Relaxed structures: HfSiO4

In HfSiO4, every Hf atom was replaced by Ge or Zr. Each began in the structure of HfSiO4, and the atoms and the lattice relaxed within its symmetry.

GeSiO4 (F-43m), held on the lattice of HfSiO4, relaxed in PBE (Quantum ESPRESSO):
{"group": "F-43m", "cell": {"a": 8.263}, "sites": [["Ge", "4c", 0.25, 0.25, 0.25], ["O", "16e", 0.12, 0.12, 0.38], ["Si", "4b", 0, 0, 0.5]]}
